Orthorhombic BaPO2I from first principles

This crystal was modelled from BaBiO2I (Cmcm) by replacing Bi by P.

Structure relaxed by PBEsol in a DFT program. Also run on that structure: the hybrid HSE06. Relaxed separately: the machine-learned potential SevenNet-0.

Computing times, on virtual CPUs of a shared Intel Xeon (Granite Rapids) server
Method | k-points | One run
PBEsol | 5×5×4 | 31 s on 1 CPU
r2SCAN+D3(BJ) | 5×5×4 | 49 s on 1 CPU
HSE06 | 3×3×3 | 3.8 min on 1 CPU
SevenNet-0 | n/a | under 1 s on 1 CPU
One run is the wall time to compute the 10-atom cell from scratch, at fixed geometry with those k-points, plus any analysis of its bands, orbitals and charges, which differs between methods.

The cell's proportions changed by 31% as it relaxed. A machine-learned potential finds that this structure, once disturbed, distorts and gains at least 200 meV per atom. Spin-orbit coupling is left out of the properties listed below, though the crystal holds I. The formation energy's elemental references include the I2 molecule and orthorhombic P. In PBEsol, the conduction edge lies off the points of symmetry and was only roughly located, which at times puts the electron mass 10% or more off. In PBEsol, the valence edge lies off the points of symmetry and was only roughly located, which at times puts the hole mass 10% or more off.

The crystal is orthorhombic (Cmcm). Its primitive cell in POSCAR format:
BaPO2I
1.0
2.9 -7.7359 0
2.9 7.7359 0
0 0 4.9475
O I Ba P
4 2 2 2
Direct
0.8047 0.8047 0.5
0.1953 0.1953 0.5
0.1953 0.1953 0
0.8047 0.8047 0
0.2352 0.7648 0.75
0.7648 0.2352 0.25
0.614 0.386 0.75
0.386 0.614 0.25
0.043 0.957 0.25
0.957 0.043 0.75

Ba has 4 I at 3.40 to 3.45 and 4 O at 2.79 Å; P has 4 O at 1.80 Å.

Property | Method and value
Band gap (eV) | PBEsol gives 1.80, HSE06 gives 2.95
Formation energy (eV/atom) | PBEsol gives −1.940, SevenNet-0 gives −1.870
Volume per atom (Å³) | PBEsol gives 22.20, SevenNet-0 gives 23.60
Harmonic-mean electron mass (m_e) | PBEsol gives 1.048
Harmonic-mean hole mass (m_e) | PBEsol gives 2.99
Highest TO phonon at Γ (cm⁻¹) | PBEsol gives 679, SevenNet-0 gives 672

In PBEsol the gap is indirect.

At 0 K, PBEsol finds it unstable, with imaginary vibration at the zone centre (down to 205i cm⁻¹).